Relaxed structures: Hf4S2Se3Te3

In Hf4S2Se3Te3, one Hf atom in 12 (site 3 of 4) was replaced by Zr, Nb or Ta. All runs used one cell of 36 atoms, in which the atoms and the lattice relaxed.

Hf4S2Se3Te3 (P3m1), relaxed in r2SCAN+D3(BJ) (VASP):
{"group": "P3m1", "cell": {"a": 3.792, "c": 25.447}, "sites": [["Hf", "1a", 0, 0, 0.016], ["Hf", "1a", 0, 0, 0.2467], ["Hf", "1a", 0, 0, 0.5067], ["Hf", "1a", 0, 0, 0.7355], ["S", "1b", "1/3", "2/3", 0.6851], ["S", "1c", "2/3", "1/3", 0.0663], ["Se", "1b", "1/3", "2/3", 0.1864], ["Se", "1c", "2/3", "1/3", 0.307], ["Se", "1c", "2/3", "1/3", 0.5652], ["Te", "1b", "1/3", "2/3", 0.4338], ["Te", "1b", "1/3", "2/3", 0.9425], ["Te", "1c", "2/3", "1/3", 0.8089]]}

Zr substituting for Hf (site 3 of 4) in Hf4S2Se3Te3 (P3m1), 1 in 12, relaxed in r2SCAN+D3(BJ) (VASP):
{"group": "P31m", "cell": {"a": 6.571, "c": 25.451}, "sites": [["Hf", "1a", 0, 0, 0.2644], ["Hf", "1a", 0, 0, 0.7535], ["Hf", "1a", 0, 0, 0.9841], ["Hf", "2b", "1/3", "2/3", 0.2644], ["Hf", "2b", "1/3", "2/3", 0.4932], ["Hf", "2b", "1/3", "2/3", 0.7535], ["Hf", "2b", "1/3", "2/3", 0.9841], ["S", "3c", 0, 0.3333, 0.3146], ["S", "3c", 0, "2/3", 0.9339], ["Se", "3c", 0, 0.3334, 0.8138], ["Se", "3c", 0, 0.6621, 0.4343], ["Se", "3c", 0, 0.6667, 0.6932], ["Te", "3c", 0, "1/3", 0.0576], ["Te", "3c", 0, 0.335, 0.5665], ["Te", "3c", 0, 0.6667, 0.191], ["Zr", "1a", 0, 0, 0.4929]]}

Zr substituting for Hf (site 3 of 4) in Hf4S2Se3Te3 (P3m1), 1 in 12, relaxed in PBE+D3(BJ) (VASP):
{"group": "P31m", "cell": {"a": 6.491, "c": 24.933}, "sites": [["Hf", "1a", 0, 0, 0.2638], ["Hf", "1a", 0, 0, 0.7532], ["Hf", "1a", 0, 0, 0.9848], ["Hf", "2b", "1/3", "2/3", 0.2637], ["Hf", "2b", "1/3", "2/3", 0.4934], ["Hf", "2b", "1/3", "2/3", 0.7532], ["Hf", "2b", "1/3", "2/3", 0.9848], ["S", "3c", 0, 0.3333, 0.3162], ["S", "3c", 0, 0.6667, 0.9324], ["Se", "3c", 0, 0.3334, 0.8161], ["Se", "3c", 0, 0.6632, 0.4319], ["Se", "3c", 0, 0.6667, 0.69], ["Te", "3c", 0, 0.3333, 0.0613], ["Te", "3c", 0, 0.3348, 0.5697], ["Te", "3c", 0, 0.6667, 0.1873], ["Zr", "1a", 0, 0, 0.4934]]}

Nb substituting for Hf (site 3 of 4) in Hf4S2Se3Te3 (P3m1), 1 in 12, relaxed in r2SCAN+D3(BJ) (VASP):
{"group": "P31m", "cell": {"a": 6.522, "c": 25.492}, "sites": [["Hf", "1a", 0, 0, 0.2652], ["Hf", "1a", 0, 0, 0.753], ["Hf", "1a", 0, 0, 0.984], ["Hf", "2b", "1/3", "2/3", 0.2651], ["Hf", "2b", "1/3", "2/3", 0.4922], ["Hf", "2b", "1/3", "2/3", 0.753], ["Hf", "2b", "1/3", "2/3", 0.984], ["Nb", "1a", 0, 0, 0.4951], ["S", "3c", 0, 0.3334, 0.3158], ["S", "3c", 0, 0.6667, 0.9334], ["Se", "3c", 0, 0.3334, 0.8136], ["Se", "3c", 0, 0.6668, 0.6923], ["Se", "3c", 0, 0.6717, 0.4345], ["Te", "3c", 0, 0.3319, 0.566], ["Te", "3c", 0, 0.3333, 0.0578], ["Te", "3c", 0, 0.6667, 0.1913]]}

Nb substituting for Hf (site 3 of 4) in Hf4S2Se3Te3 (P3m1), 1 in 12, relaxed in PBE+D3(BJ) (VASP):
{"group": "P31m", "cell": {"a": 6.444, "c": 24.95}, "sites": [["Hf", "1a", 0, 0, 0.2645], ["Hf", "1a", 0, 0, 0.7525], ["Hf", "1a", 0, 0, 0.9847], ["Hf", "2b", "1/3", "2/3", 0.2644], ["Hf", "2b", "1/3", "2/3", 0.4927], ["Hf", "2b", "1/3", "2/3", 0.7524], ["Hf", "2b", "1/3", "2/3", 0.9847], ["Nb", "1a", 0, 0, 0.4957], ["S", "3c", 0, 0.3334, 0.3175], ["S", "3c", 0, 0.6667, 0.9317], ["Se", "3c", 0, 0.3335, 0.8158], ["Se", "3c", 0, 0.6669, 0.6888], ["Se", "3c", 0, 0.6729, 0.4323], ["Te", "3c", 0, 0.3322, 0.5693], ["Te", "3c", 0, 0.3333, 0.0616], ["Te", "3c", 0, 0.6667, 0.1876]]}

Ta substituting for Hf (site 3 of 4) in Hf4S2Se3Te3 (P3m1), 1 in 12, relaxed in r2SCAN+D3(BJ) (VASP):
{"group": "P31m", "cell": {"a": 6.524, "c": 25.484}, "sites": [["Hf", "1a", 0, 0, 0.2651], ["Hf", "1a", 0, 0, 0.7529], ["Hf", "1a", 0, 0, 0.984], ["Hf", "2b", "1/3", "2/3", 0.2651], ["Hf", "2b", "1/3", "2/3", 0.4927], ["Hf", "2b", "1/3", "2/3", 0.7529], ["Hf", "2b", "1/3", "2/3", 0.984], ["S", "3c", 0, 0.3334, 0.3159], ["S", "3c", 0, 0.6667, 0.9333], ["Se", "3c", 0, 0.3334, 0.8135], ["Se", "3c", 0, 0.6667, 0.6921], ["Se", "3c", 0, 0.6747, 0.4347], ["Ta", "1a", 0, 0, 0.495], ["Te", "3c", 0, 0.3305, 0.5659], ["Te", "3c", 0, 0.3333, 0.0578], ["Te", "3c", 0, 0.6667, 0.1913]]}

Ta substituting for Hf (site 3 of 4) in Hf4S2Se3Te3 (P3m1), 1 in 12, relaxed in PBE+D3(BJ) (VASP):
{"group": "P31m", "cell": {"a": 6.446, "c": 24.95}, "sites": [["Hf", "1a", 0, 0, 0.2644], ["Hf", "1a", 0, 0, 0.7525], ["Hf", "1a", 0, 0, 0.9847], ["Hf", "2b", "1/3", "2/3", 0.2644], ["Hf", "2b", "1/3", "2/3", 0.4931], ["Hf", "2b", "1/3", "2/3", 0.7524], ["Hf", "2b", "1/3", "2/3", 0.9847], ["S", "3c", 0, 0.3334, 0.3175], ["S", "3c", 0, 0.6667, 0.9317], ["Se", "3c", 0, 0.3334, 0.8158], ["Se", "3c", 0, 0.6668, 0.6888], ["Se", "3c", 0, 0.6748, 0.4325], ["Ta", "1a", 0, 0, 0.4954], ["Te", "3c", 0, 0.331, 0.5692], ["Te", "3c", 0, 0.3333, 0.0616], ["Te", "3c", 0, 0.6667, 0.1876]]}
